Crystal record: TiSnTe4 (P2/m)

The starting structure is that of ZrTiSe4 (P2/m), with Se replaced by Te and Zr replaced by Sn.

Method
PBE+D3(BJ): plane-wave DFT (VASP), gave the structure
r2SCAN+D3(BJ)-ATM: meta-GGA DFT (our DFT code), relaxed for itself

Computing times, on virtual CPUs of a shared Intel Xeon (Granite Rapids) server
Method | k-points | One run
PBE+D3(BJ) (VASP) | 6×9×5 | not given
r2SCAN+D3(BJ)-ATM (our DFT code) | 6×9×5 | 2.3 min on 1 CPU
One run is the wall time to compute the 6-atom cell from scratch, at fixed geometry with those k-points, plus any analysis of its bands, orbitals and charges, which differs between methods.

The density of states is a broadened average over interpolated bands, and can be 20% or more from the value at the Fermi level itself. The k-mesh alone can make changes of about 3% in the density of states, so its trend here is hardly resolved.

Properties
Property | PBE+D3(BJ) | r2SCAN+D3(BJ)-ATM
Formation energy (eV/atom) | −0.373 | −0.456
Volume per atom (Å³) | 28.63 | 30.53
Bulk modulus (GPa) | 38 | 28
Density of states at E_F (states/eV per atom) | 0.52 | 0.37
Shear modulus (GPa) | 16 | 13
Highest phonon at Γ (cm⁻¹) | 247 | 240

It has no band gap in PBE+D3(BJ), and the states at the Fermi level are mainly Te p and Ti d.

Stability
At 0 K, PBE+D3(BJ) finds no imaginary vibration at the zone centre.

Structure
The crystal is monoclinic (P2/m). Its primitive cell in JSON:
{"lattice_angstrom": [[0.0, 6.174, 0.0028], [3.8281, 0.0, 0.0], [0.0, -0.379, -7.2672]], "species": ["Ti", "Sn", "Te", "Te", "Te", "Te"], "fractional": [[0.0, 0.0, 0.0], [0.0, 0.5, 0.5], [0.2782, 0.0, 0.3077], [0.7327, 0.5, 0.1444], [0.2673, 0.5, 0.8556], [0.7218, 0.0, 0.6923]]}